Relaxed structures: Sn4S3Se5

Biaxial strain was applied to Sn4S3Se5 in the (100) plane. Positive strain is tensile. Indices refer to the conventional cell of the ordered crystal (Cm). On the hexagonal axes of the simpler crystal in which S and Se aren't told apart, (100) is of the type {0001}. The atoms and the rest of the lattice relaxed, so that the only stress is the imposed one.

Sn4S3Se5 (Cm), relaxed in PBE+D3(BJ):
{"group": "Cm", "cell": {"a": 24.663, "b": 3.779, "c": 6.532, "beta": 104.98}, "sites": [["S", "2a", 0.0626, 0.5, 0.2273], ["S", "2a", 0.1883, 0, 0.522], ["S", "2a", 0.3106, 0.5, 0.4802], ["Se", "2a", 0.0694, 0, 0.7316], ["Se", "2a", 0.1822, 0.5, 0.0212], ["Se", "2a", 0.3166, 0, 0.9819], ["Se", "2a", 0.4339, 0.5, 0.2673], ["Se", "2a", 0.4344, 0, 0.7666], ["Sn", "2a", 0.0016, 0.5, 0.4976], ["Sn", "2a", 0.0018, 0, 0.0016], ["Sn", "2a", 0.2485, 0.5, 0.7466], ["Sn", "2a", 0.2502, 0, 0.2561]]}

Sn4S3Se5 (Cm), -2% biaxial strain in the (100) plane, relaxed in PBE+D3(BJ):
{"group": "Cm", "cell": {"a": 25.075, "b": 3.703, "c": 6.402, "beta": 104.42}, "sites": [["S", "2a", 0.1894, 0, 0.5192], ["S", "2a", 0.3116, 0.5, 0.4777], ["S", "2a", 0.4376, 0, 0.7732], ["Se", "2a", 0.0655, 0.5, 0.2333], ["Se", "2a", 0.066, 0, 0.7331], ["Se", "2a", 0.1836, 0.5, 0.0185], ["Se", "2a", 0.3175, 0, 0.9776], ["Se", "2a", 0.4309, 0.5, 0.2695], ["Sn", "2a", 0.2495, 0.5, 0.744], ["Sn", "2a", 0.2516, 0, 0.2525], ["Sn", "2a", 0.4982, 0.5, 0.999], ["Sn", "2a", 0.4986, 0, 0.5026]]}

Sn4S3Se5 (Cm), -1% biaxial strain in the (100) plane, relaxed in PBE+D3(BJ):
{"group": "Cm", "cell": {"a": 24.873, "b": 3.741, "c": 6.467, "beta": 104.7}, "sites": [["S", "2a", 0.1894, 0, 0.5194], ["S", "2a", 0.3116, 0.5, 0.4778], ["S", "2a", 0.4376, 0, 0.773], ["Se", "2a", 0.0656, 0.5, 0.2334], ["Se", "2a", 0.0661, 0, 0.7329], ["Se", "2a", 0.1834, 0.5, 0.0182], ["Se", "2a", 0.3176, 0, 0.9782], ["Se", "2a", 0.4308, 0.5, 0.269], ["Sn", "2a", 0.2496, 0.5, 0.7439], ["Sn", "2a", 0.2515, 0, 0.2529], ["Sn", "2a", 0.4983, 0.5, 0.9987], ["Sn", "2a", 0.4986, 0, 0.5026]]}

Sn4S3Se5 (Cm), +1% biaxial strain in the (100) plane, relaxed in PBE+D3(BJ):
{"group": "Cm", "cell": {"a": 24.425, "b": 3.817, "c": 6.598, "beta": 105.28}, "sites": [["S", "2a", 0.1893, 0, 0.52], ["S", "2a", 0.3119, 0.5, 0.4782], ["S", "2a", 0.4372, 0, 0.7724], ["Se", "2a", 0.0658, 0.5, 0.2335], ["Se", "2a", 0.0663, 0, 0.7325], ["Se", "2a", 0.1833, 0.5, 0.018], ["Se", "2a", 0.3181, 0, 0.9794], ["Se", "2a", 0.4302, 0.5, 0.2678], ["Sn", "2a", 0.2499, 0.5, 0.7439], ["Sn", "2a", 0.2515, 0, 0.2539], ["Sn", "2a", 0.4982, 0.5, 0.998], ["Sn", "2a", 0.4983, 0, 0.5023]]}

Sn4S3Se5 (Cm), +2% biaxial strain in the (100) plane, relaxed in PBE+D3(BJ):
{"group": "Cm", "cell": {"a": 24.165, "b": 3.855, "c": 6.663, "beta": 105.61}, "sites": [["S", "2a", 0.063, 0.5, 0.228], ["S", "2a", 0.1878, 0, 0.5215], ["S", "2a", 0.3108, 0.5, 0.4798], ["Se", "2a", 0.0701, 0, 0.7329], ["Se", "2a", 0.1816, 0.5, 0.0198], ["Se", "2a", 0.317, 0, 0.9823], ["Se", "2a", 0.4335, 0.5, 0.2675], ["Se", "2a", 0.434, 0, 0.7663], ["Sn", "2a", 0.0018, 0, 0.0023], ["Sn", "2a", 0.0018, 0.5, 0.4978], ["Sn", "2a", 0.2486, 0.5, 0.7456], ["Sn", "2a", 0.2499, 0, 0.2561]]}

Sn4S3Se5 (Cm), +2% biaxial strain in the (100) plane, other dimensions held, relaxed in PBE+D3(BJ):
{"group": "Cm", "cell": {"a": 24.697, "b": 3.855, "c": 6.663, "beta": 105.26}, "sites": [["S", "2a", 0.0616, 0.5, 0.2261], ["S", "2a", 0.1893, 0, 0.5239], ["S", "2a", 0.3095, 0.5, 0.4783], ["Se", "2a", 0.0686, 0, 0.7314], ["Se", "2a", 0.183, 0.5, 0.0208], ["Se", "2a", 0.3158, 0, 0.9819], ["Se", "2a", 0.4348, 0.5, 0.2685], ["Se", "2a", 0.4352, 0, 0.7674], ["Sn", "2a", 0.0016, 0, 0.0018], ["Sn", "2a", 0.0017, 0.5, 0.4975], ["Sn", "2a", 0.2489, 0.5, 0.7464], ["Sn", "2a", 0.2498, 0, 0.2561]]}
